TiNbMoGe (P4mm)

This crystal was built from TiNbMoGa (P4mm) by replacing Ga by Ge.

Method
The geometry is from r2SCAN (our DFT code, 500 eV cutoff) under symmetry constraints. Values from the hybrid HSE06 (our DFT code) follow a separate relaxation.

Computing times, on virtual CPUs of a shared AMD EPYC server
Method | k-points | One run
r2SCAN (our DFT code) | 11×11×6 | 44 s on 1 CPU
r2SCAN+rVV10 (VASP) | 11×11×6 | not given
MS0 (VASP) | 11×11×6 | not given
HSE06 (our DFT code) | 9×9×5 | 69 s on 2 CPUs
One run is the wall time to compute the 4-atom cell from scratch, at fixed geometry with those k-points, plus any analysis of its bands, orbitals and charges, which differs between methods.

The plasma energy is the unscreened one, from the bands' slopes on the Fermi surface, which was sampled on a fine grid of its own, and not on the k-mesh. It is not the plasmon's energy, which is shifted by transitions between bands. Among metals that have been measured, Drude fits to optical data mostly come within 10% of such values for simple and noble metals. They are up to about 40% lower for transition metals and their compounds, and lower still for strongly correlated ones. The mean over directions is a root mean square. The resistivity is only the part that phonons cause in a perfect, ordered crystal, by the Boltzmann equation with harmonic phonons and no thermal expansion. In tests, half of 74 compounds measured 1.1 to 2 times r2SCAN's value, or 1.2 to 2.1 times PBEsol's, in part from their defects. A quarter measured more, carbides often several times as much, and a few about a third less than was computed. The mean over directions is the inverse of the mean conductivity, and is near a polycrystal's value. HSE06 tends to make a metal's bands too wide and its moments too large, so a GGA is often nearer to measurement.

Structure
The crystal is tetragonal (P4mm). Its primitive cell in extended XYZ format, in Å:
4
Lattice="3.3452 0 0 0 3.3452 0 0 0 5.7512" pbc="T T T"
Ti 0 0 5.709
Ge 1.673 1.673 4.314
Nb 0 0 2.849
Mo 1.673 1.673 1.386

Properties
Formation energy (eV/atom): r2SCAN gives −0.361, HSE06 gives −0.394
Volume per atom (Å³): r2SCAN gives 16.09, HSE06 gives 15.92
Resistivity from phonons at 300 K (mean over directions), in μΩ cm: r2SCAN gives 29.0
Drude plasma energy (mean over directions), in eV: r2SCAN gives 4.28

It has no band gap in r2SCAN, and the states at the Fermi level are mainly Nb d and Ti d. It has none in HSE06 either.

Stability
At 0 K, r2SCAN finds no imaginary vibration in a supercell of 128 atoms.